Computed properties of In4GeO8 (C2/m)

This crystal was modelled from Ga4GeO8 (C2/m) by replacing Ga by In.

Method
PBEsol: plane-wave DFT (VASP), gave the structure
HSE06@PBE: hybrid DFT (GPAW), at the PBEsol geometry
MACE-MPA-0: machine-learned potential, relaxed for itself

Computing times, on virtual CPUs of a shared server
Method | k-points | One run
PBEsol (VASP) | 9×9×4 | not given
r2SCAN (VASP) | 9×9×4 | not given
HSE06@PBE (GPAW) | 5×5×2 | 17 min on 8 CPUs
MACE-MPA-0 | n/a | under 1 s on 1 CPU
One run is the wall time to compute the 13-atom cell from scratch, at fixed geometry with those k-points, plus any analysis of its bands, orbitals and charges, which differs between methods.

A machine-learned potential finds that this structure, once disturbed, distorts and gains at least 22 meV per atom.

Structure
The crystal is monoclinic (C2/m). Its primitive cell in POSCAR format:
In4GeO8
1.0
6.4474 -1.6182 -0.1009
6.4474 1.6182 -0.1009
-5.8294 0 8.358
O In Ge
8 4 1
Direct
0.1252 0.1252 0.7191
0.8748 0.8748 0.2809
0.5802 0.5802 0.9698
0.4198 0.4198 0.0302
0.354 0.354 0.5297
0.1228 0.1228 0.2198
0.8772 0.8772 0.7802
0.646 0.646 0.4703
0.5405 0.5405 0.7418
0.4595 0.4595 0.2582
0.244 0.244 0.6419
0.756 0.756 0.3581
0 0 0

Ge has 6 O at 1.84 to 2.04 Å.

Properties
Property | Method and value
Band gap (eV) | PBEsol gives 1.05, HSE06@PBE gives 2.63
Formation energy (eV/atom) | PBEsol gives −1.587, MACE-MPA-0 gives −1.656
Volume per atom (Å³) | PBEsol gives 13.27, MACE-MPA-0 gives 14.14
Bulk modulus (GPa) | MACE-MPA-0 gives 76
Harmonic-mean electron mass (m_e) | PBEsol gives 0.204

In PBEsol the gap is indirect; the valence edge is mainly O p; the conduction edge is mainly In s and O s.

Stability
At 0 K, MACE-MPA-0 finds it unstable, with imaginary vibration at the zone centre (down to 50i cm⁻¹).